Relaxed structures: NiCu2Al

Films of NiCu2Al with (11-20) faces were cut to different thicknesses. Each has the bulk's composition, and bare surfaces. The in-plane lattice was held at the bulk's, and all atoms relaxed.

NiCu2Al (R3m), relaxed in r2SCAN:
{"group": "R3m", "cell": {"a": 2.624, "c": 24.025}, "sites": [["Al", "3a", 0, 0, 0.2471], ["Cu", "3a", 0, 0, 0.0003], ["Cu", "3a", 0, 0, 0.7514], ["Ni", "3a", 0, 0, 0.5012]]}

The (11-20) surface of NiCu2Al (R3m), 3.9 Å film, relaxed in r2SCAN:
12
Lattice="8.1496 0.0011 0 -0.8457 4.466 0 0 0 15.6201" pbc="T T F"
Al 1.948 1.191 6.333
Cu -0.411 2.183 6.6
Cu 5.434 3.34 6.632
Ni 3.16 4.459 6.628
Cu 0.031 0.003 7.81
Cu 5.849 1.108 7.81
Ni 3.597 2.193 7.81
Al 1.436 3.382 7.81
Cu -0.411 2.183 9.02
Cu 5.434 3.34 8.988
Ni 3.16 4.459 8.992
Al 1.948 1.191 9.287

The (11-20) surface of NiCu2Al (R3m), 3.9 Å film, relaxed in PBEsol:
12
Lattice="8.1243 -0.0007 0 -0.844 4.4572 0 0 0 15.6201" pbc="T T F"
Al 1.948 1.199 6.309
Cu -0.411 2.179 6.602
Cu 5.417 3.326 6.631
Ni 3.152 4.442 6.631
Cu 0.024 0.005 7.81
Cu 5.831 1.101 7.81
Ni 3.585 2.19 7.81
Al 1.421 3.379 7.81
Cu -0.411 2.179 9.017
Cu 5.417 3.326 8.989
Ni 3.152 4.442 8.989
Al 1.949 1.2 9.311

The (11-20) surface of NiCu2Al (R3m), 5.2 Å film, relaxed in r2SCAN:
16
Lattice="8.1496 0.0011 0 -0.8457 4.466 0 0 0 16.9295" pbc="T T F"
Al 1.935 1.167 6.353
Ni 4.024 0.046 6.707
Cu -0.411 2.182 6.684
Cu 5.42 3.332 6.697
Al 1.451 3.367 7.719
Cu -0.811 4.457 7.699
Cu 5.874 1.115 7.809
Ni 3.585 2.2 7.781
Cu 5.451 3.348 9.12
Ni 3.162 4.433 9.148
Al 1.874 1.134 9.21
Cu -0.388 2.224 9.23
Cu 5.842 1.099 10.232
Ni 3.601 2.279 10.222
Cu -0.834 4.415 10.245
Al 1.513 3.4 10.576

The (11-20) surface of NiCu2Al (R3m), 5.2 Å film, relaxed in PBEsol:
16
Lattice="8.1243 -0.0007 0 -0.844 4.4572 0 0 0 16.9295" pbc="T T F"
Al 1.934 1.167 6.331
Ni 4.017 0.036 6.712
Cu 7.71 2.18 6.685
Cu 5.405 3.325 6.698
Al 1.44 3.359 7.719
Cu -0.812 4.451 7.705
Cu 5.853 1.112 7.812
Ni 3.574 2.196 7.782
Cu 5.432 3.341 9.118
Ni 3.152 4.425 9.147
Al 1.862 1.131 9.21
Cu -0.39 2.222 9.225
Cu 5.827 1.095 10.231
Ni 3.595 2.264 10.217
Cu 7.288 4.408 10.244
Al 1.512 3.396 10.599

The (11-20) surface of NiCu2Al (R3m), 6.5 Å film, relaxed in r2SCAN:
20
Lattice="8.1496 0.0011 0 -0.8457 4.466 0 0 0 18.2389" pbc="T T F"
Al 1.936 1.164 6.285
Cu 7.732 2.157 6.639
Ni 4.046 0.069 6.708
Cu 5.423 3.342 6.712
Al 1.451 3.363 7.663
Ni 3.587 2.211 7.8
Cu -0.815 4.451 7.756
Cu 5.872 1.124 7.857
Al 1.876 1.118 9.119
Cu -0.399 2.238 9.119
Cu 5.445 3.357 9.119
Ni 3.155 4.432 9.119
Cu 5.872 1.124 10.382
Ni 3.587 2.211 10.438
Cu -0.815 4.451 10.482
Al 1.451 3.363 10.576
Ni 4.046 0.069 11.53
Cu 5.423 3.342 11.527
Cu 7.732 2.157 11.599
Al 1.936 1.164 11.954

The (11-20) surface of NiCu2Al (R3m), 6.5 Å film, relaxed in PBEsol:
20
Lattice="8.1243 -0.0007 0 -0.844 4.4572 0 0 0 18.2389" pbc="T T F"
Al 1.94 1.17 6.258
Cu 7.705 2.15 6.643
Ni 4.041 0.061 6.711
Cu 5.407 3.33 6.714
Al 1.44 3.358 7.656
Ni 3.576 2.205 7.808
Cu -0.818 4.443 7.763
Cu 5.853 1.118 7.861
Al 1.863 1.118 9.119
Cu -0.4 2.236 9.119
Cu 5.425 3.346 9.119
Ni 3.143 4.423 9.119
Cu 5.853 1.118 10.377
Ni 3.576 2.205 10.431
Cu -0.818 4.443 10.476
Al 1.44 3.359 10.583
Ni 4.041 0.061 11.528
Cu 5.407 3.33 11.525
Cu 7.705 2.15 11.595
Al 1.941 1.17 11.981

The (11-20) surface of NiCu2Al (R3m), 7.9 Å film, relaxed in r2SCAN:
24
Lattice="8.1496 0.0011 0 -0.8457 4.466 0 0 0 19.5483" pbc="T T F"
Al 1.948 1.159 6.309
Ni 4.047 0.071 6.748
Cu 7.726 2.162 6.668
Cu 5.421 3.338 6.739
Al 1.452 3.359 7.666
Cu -0.813 4.453 7.741
Ni 3.589 2.216 7.826
Cu 5.877 1.122 7.895
Al 1.877 1.113 9.085
Cu -0.412 2.244 9.171
Cu 5.443 3.356 9.151
Ni 3.173 4.443 9.166
Cu 0.011 0.011 10.377
Cu 5.865 1.123 10.397
Ni 3.596 2.21 10.382
Al 1.455 3.346 10.463
Cu 5.454 3.355 11.653
Ni 3.166 4.449 11.722
Cu -0.39 2.22 11.807
Al 1.875 1.126 11.882
Cu 5.843 1.106 12.81
Ni 3.623 2.304 12.8
Cu 7.302 4.395 12.88
Al 1.524 3.39 13.238

The (11-20) surface of NiCu2Al (R3m), 7.9 Å film, relaxed in PBEsol:
24
Lattice="8.1243 -0.0007 0 -0.844 4.4572 0 0 0 19.5483" pbc="T T F"
Al 1.953 1.163 6.287
Cu 7.698 2.153 6.676
Cu 5.407 3.327 6.742
Ni 4.042 0.065 6.753
Al 1.442 3.353 7.658
Ni 3.579 2.214 7.831
Cu -0.813 4.443 7.75
Cu 5.858 1.117 7.9
Al 1.866 1.112 9.082
Cu -0.415 2.238 9.173
Cu 5.423 3.347 9.153
Ni 3.16 4.434 9.168
Cu 0.007 0.01 10.375
Cu 5.845 1.118 10.395
Ni 3.582 2.206 10.38
Al 1.444 3.341 10.466
Cu 5.436 3.346 11.648
Ni 3.157 4.443 11.717
Cu -0.392 2.214 11.798
Al 1.863 1.125 11.89
Cu 5.828 1.099 12.806
Ni 3.619 2.294 12.795
Cu 7.275 4.382 12.872
Al 1.531 3.393 13.262
